Monoclinic ZrNbNiP from first principles

The starting structure is a calculated one from the Open Quantum Materials Database.

Method
Our DFT code relaxed the cell in r2SCAN, with our DFT code's soft PAW datasets, plane waves to 500 eV, Gaussian smearing of 0.1 eV. That geometry also served for the hybrid HSE06 (our DFT code). A copy was also relaxed with PBEsol (our DFT code) and the machine-learned potential PET-OMat-S.

Computing times, on virtual CPUs of a shared AMD EPYC server
Method | k-points | One run
r2SCAN (our DFT code) | 8×10×6 | 1.7 min on 2 CPUs
r2SCAN (VASP) | 8×10×6 | not given
PBEsol (our DFT code) | 8×10×6 | 81 s on 1 CPU
TM (VASP) | 8×10×6 | not given
r2SCAN+rVV10 (our DFT code) | 8×10×6 | 77 s on 1 CPU
HSE06 (our DFT code) | 8×10×6 | 2.8 min on 8 CPUs
HISS (our DFT code) | 8×10×6 | 2.8 min on 8 CPUs
PET-OMat-S | n/a | under 1 s on 1 CPU
PBEsol+DMFT (w2dynamics) | 10×8×6 | not given
One run is the wall time to compute the 8-atom cell from scratch, at fixed geometry with those k-points, plus any analysis of its bands, orbitals and charges, which differs between methods. DMFT's k-points and times are for primitive cells, which can have fewer atoms, and one run covers its bands and all the iterations of its loop.

The properties listed below are for a state with no moment on Ni. The formation energy's elemental references include orthorhombic P. HSE06 tends to make a metal's bands too wide and its moments too large, so a GGA is often nearer to measurement. The density of states is a broadened average over interpolated bands, and can be 20% or more from the value at the Fermi level itself.

Structure
Monoclinic, P21/m (No. 11), with a = 5.148 Å, b = 3.567 Å, c = 7.214 Å, β = 110.4°
P 2e (0.360, 1/4, 0.723)
Ni 2e (0.360, 1/4, 0.202)
Zr 2e (0.203, 3/4, 0.420)
Nb 2e (0.800, 1/4, 0.073)

Stability
At 0 K, PBEsol finds no imaginary vibration at the zone centre.

Properties
Formation energy (eV/atom): r2SCAN gives −0.933, PBEsol gives −0.938, PET-OMat-S gives −0.855
Volume per atom (Å³): r2SCAN gives 15.52, PBEsol gives 15.18, PET-OMat-S gives 15.64
Bulk modulus (GPa): PBEsol gives 197, PET-OMat-S gives 168
Density of states at E_F (states/eV per atom): r2SCAN gives 0.74, HSE06 gives 0.57, PBEsol gives 0.79
Shear modulus (GPa): PBEsol gives 103, PET-OMat-S gives 90
Debye temperature from elasticity (K): PBEsol gives 497, PET-OMat-S gives 467
Highest phonon at Γ (cm⁻¹): PBEsol gives 396, PET-OMat-S gives 373

It has no band gap in r2SCAN, and the states at the Fermi level are mainly Nb d, Zr d and Ni d. It has none in HSE06 or HISS either. Dynamical mean-field theory (PBEsol+DMFT in w2dynamics; U = 3 eV and J = 0.48 eV on Nb d; U = 8.5 eV and J = 0.93 eV on Ni d; a static U of 2 eV on P p) describes the paramagnet at 600 K. Such results depend on U and J, and some true Mott insulators stay metals. The paramagnet is a Fermi liquid. It has a mass enhancement of 1.1 and no large unscreened d moment.